Relaxed structures: MgPb2Se3

One point defect at a time was put into MgPb2Se3: Mg vacancy; Se vacancy (site 3 of 4); Pb-on-Se antisite (site 4 of 4). The perfect cell has 48 atoms. Its lattice was held, and the atoms relaxed.

MgPb2Se3 (P-3m1), relaxed in r2SCAN:
{"group": "P-3m1", "cell": {"a": 4.184, "c": 20.934}, "sites": [["Mg", "2d", "1/3", "2/3", 0.9273], ["Pb", "2c", 0, 0, 0.2332], ["Pb", "2d", "1/3", "2/3", 0.411], ["Se", "1a", 0, 0, 0], ["Se", "1b", 0, 0, 0.5], ["Se", "2d", "1/3", "2/3", 0.1417], ["Se", "2d", "1/3", "2/3", 0.6778]]}

MgPb2Se3 (P-3m1), relaxed in PBEsol:
{"group": "P-3m1", "cell": {"a": 4.151, "c": 20.671}, "sites": [["Mg", "2d", "1/3", "2/3", 0.073], ["Pb", "2c", 0, 0, 0.2335], ["Pb", "2d", "1/3", "2/3", 0.5889], ["Se", "1a", 0, 0, 0], ["Se", "1b", 0, 0, 0.5], ["Se", "2d", "1/3", "2/3", 0.3224], ["Se", "2d", "1/3", "2/3", 0.8578]]}

A neutral Mg vacancy in MgPb2Se3 (P-3m1), 48-atom cell, relaxed in r2SCAN:
{"group": "P3m1", "cell": {"a": 8.369, "c": 20.934}, "sites": [["Mg", "1c", "2/3", "1/3", 0.0669], ["Mg", "3d", 0.1605, 0.3209, 0.0666], ["Mg", "3d", 0.5027, 0.0055, 0.9305], ["Pb", "1a", 0, 0, 0.4108], ["Pb", "1b", "1/3", "2/3", 0.2302], ["Pb", "1b", "1/3", "2/3", 0.7745], ["Pb", "1c", "2/3", "1/3", 0.5921], ["Pb", "3d", 0.0002, 0.5001, 0.411], ["Pb", "3d", 0.167, 0.3339, 0.5907], ["Pb", "3d", 0.329, 0.1645, 0.7709], ["Pb", "3d", 0.3351, 0.1675, 0.2312], ["Se", "1a", 0, 0, 0.1397], ["Se", "1a", 0, 0, 0.678], ["Se", "1b", "1/3", "2/3", 0.0009], ["Se", "1b", "1/3", "2/3", 0.4992], ["Se", "1c", "2/3", "1/3", 0.3206], ["Se", "1c", "2/3", "1/3", 0.8568], ["Se", "3d", 0.0041, 0.5021, 0.1432], ["Se", "3d", 0.166, 0.332, 0.3233], ["Se", "3d", 0.1751, 0.3502, 0.8554], ["Se", "3d", 0.3334, 0.1667, 0.5003], ["Se", "3d", 0.3479, 0.174, 0.0013], ["Se", "3d", 0.5017, 0.0034, 0.6769]]}

A neutral Mg vacancy in MgPb2Se3 (P-3m1), 48-atom cell, relaxed in PBEsol:
{"group": "P3m1", "cell": {"a": 8.302, "c": 20.671}, "sites": [["Mg", "1c", "2/3", "1/3", 0.0674], ["Mg", "3d", 0.1613, 0.3226, 0.0671], ["Mg", "3d", 0.5022, 0.0044, 0.9298], ["Pb", "1a", 0, 0, 0.4113], ["Pb", "1b", "1/3", "2/3", 0.2312], ["Pb", "1b", "1/3", "2/3", 0.7739], ["Pb", "1c", "2/3", "1/3", 0.5918], ["Pb", "3d", 0.1672, 0.3345, 0.5907], ["Pb", "3d", 0.3289, 0.1645, 0.7706], ["Pb", "3d", 0.3348, 0.1674, 0.2315], ["Pb", "3d", 0.5001, 0.0001, 0.411], ["Se", "1a", 0, 0, 0.1408], ["Se", "1a", 0, 0, 0.6779], ["Se", "1b", "1/3", "2/3", 0.0007], ["Se", "1b", "1/3", "2/3", 0.4994], ["Se", "1c", "2/3", "1/3", 0.3211], ["Se", "1c", "2/3", "1/3", 0.8567], ["Se", "3d", 0.0047, 0.5023, 0.1427], ["Se", "3d", 0.1658, 0.3316, 0.3229], ["Se", "3d", 0.1737, 0.3475, 0.8559], ["Se", "3d", 0.3334, 0.1667, 0.5], ["Se", "3d", 0.3462, 0.1731, 0.001], ["Se", "3d", 0.5015, 0.003, 0.677]]}

A neutral Se vacancy (site 3 of 4) in MgPb2Se3 (P-3m1), 48-atom cell, relaxed in r2SCAN:
{"group": "P-3m1", "cell": {"a": 8.369, "c": 20.934}, "sites": [["Mg", "2d", "1/3", "2/3", 0.0727], ["Mg", "6i", 0.1674, 0.3348, 0.9268], ["Pb", "2c", 0, 0, 0.2327], ["Pb", "2d", "1/3", "2/3", 0.5895], ["Pb", "6i", 0.0029, 0.5015, 0.2351], ["Pb", "6i", 0.1602, 0.3204, 0.4143], ["Se", "1a", 0, 0, 0], ["Se", "2d", "1/3", "2/3", 0.3275], ["Se", "2d", "1/3", "2/3", 0.8573], ["Se", "3e", 0, 0.5, 0], ["Se", "3f", 0, 0.5, 0.5], ["Se", "6i", 0.1662, 0.3324, 0.677], ["Se", "6i", 0.1669, 0.3337, 0.1424]]}

A neutral Se vacancy (site 3 of 4) in MgPb2Se3 (P-3m1), 48-atom cell, relaxed in PBEsol:
{"group": "P-3m1", "cell": {"a": 8.302, "c": 20.671}, "sites": [["Mg", "2d", "1/3", "2/3", 0.073], ["Mg", "6i", 0.1675, 0.335, 0.9264], ["Pb", "2c", 0, 0, 0.2332], ["Pb", "2d", "1/3", "2/3", 0.5893], ["Pb", "6i", 0.0035, 0.5018, 0.2356], ["Pb", "6i", 0.1598, 0.3196, 0.4147], ["Se", "1a", 0, 0, 0], ["Se", "2d", "1/3", "2/3", 0.3284], ["Se", "2d", "1/3", "2/3", 0.8564], ["Se", "3e", 0, 0.5, 0], ["Se", "3f", 0, 0.5, 0.5], ["Se", "6i", 0.1662, 0.3323, 0.6767], ["Se", "6i", 0.1669, 0.3338, 0.143]]}

A neutral Pb-on-Se antisite (site 4 of 4) in MgPb2Se3 (P-3m1), 48-atom cell, spin-polarized, relaxed in r2SCAN:
{"group": "P-3m1", "cell": {"a": 8.369, "c": 20.934}, "sites": [["Mg", "2d", "1/3", "2/3", 0.0747], ["Mg", "6i", 0.1776, 0.3553, 0.9263], ["Pb", "1a", 0, 0, 0], ["Pb", "2c", 0, 0, 0.2327], ["Pb", "2d", "1/3", "2/3", 0.5894], ["Pb", "6i", 0.0063, 0.5032, 0.2346], ["Pb", "6i", 0.1659, 0.3319, 0.4116], ["Se", "1b", 0, 0, 0.5], ["Se", "2d", "1/3", "2/3", 0.3236], ["Se", "2d", "1/3", "2/3", 0.856], ["Se", "3e", 0, 0.5, 0], ["Se", "3f", 0, 0.5, 0.5], ["Se", "6i", 0.1663, 0.3327, 0.6775], ["Se", "6i", 0.1666, 0.3332, 0.142]]}

A neutral Pb-on-Se antisite (site 4 of 4) in MgPb2Se3 (P-3m1), 48-atom cell, spin-polarized, relaxed in PBEsol (doubtful):
{"group": "P-3m1", "cell": {"a": 8.302, "c": 20.671}, "sites": [["Mg", "2d", "1/3", "2/3", 0.0747], ["Mg", "6i", 0.1802, 0.3604, 0.9266], ["Pb", "1a", 0, 0, 0], ["Pb", "2c", 0, 0, 0.2325], ["Pb", "2d", "1/3", "2/3", 0.5894], ["Pb", "6i", 0.0078, 0.5039, 0.2345], ["Pb", "6i", 0.1657, 0.3313, 0.4115], ["Se", "1b", 0, 0, 0.5], ["Se", "2d", "1/3", "2/3", 0.3244], ["Se", "2d", "1/3", "2/3", 0.8538], ["Se", "3e", 0, 0.5, 0], ["Se", "3f", 0, 0.5, 0.5], ["Se", "6i", 0.1631, 0.3262, 0.138], ["Se", "6i", 0.1671, 0.3342, 0.6796]]}
